Relaxed structures: FePt3

Biaxial strain was applied to FePt3 in the (001) plane. Positive strain is tensile. The atoms and the rest of the lattice relaxed, so that the only stress is the imposed one.

FePt3 (P4/mmm), +0.75% biaxial strain in the (001) plane, spin-polarized, relaxed in PBEsol (GPAW):
{"group": "P4/mmm", "cell": {"a": 3.902, "c": 3.794}, "sites": [["Fe", "1a", 0, 0, 0], ["Pt", "1c", 0.5, 0.5, 0], ["Pt", "2e", 0, 0.5, 0.5]]}

FePt3 (P4/mmm), +2.25% biaxial strain in the (001) plane, spin-polarized, relaxed in PBEsol (GPAW):
{"group": "P4/mmm", "cell": {"a": 3.96, "c": 3.723}, "sites": [["Fe", "1a", 0, 0, 0], ["Pt", "1c", 0.5, 0.5, 0], ["Pt", "2e", 0, 0.5, 0.5]]}

FePt3 (P4/mmm), +2.25% biaxial strain in the (001) plane, other dimensions held, spin-polarized, relaxed in PBEsol (GPAW):
{"group": "P4/mmm", "cell": {"a": 3.96, "c": 3.83}, "sites": [["Fe", "1a", 0, 0, 0], ["Pt", "1c", 0.5, 0.5, 0], ["Pt", "2e", 0, 0.5, 0.5]]}
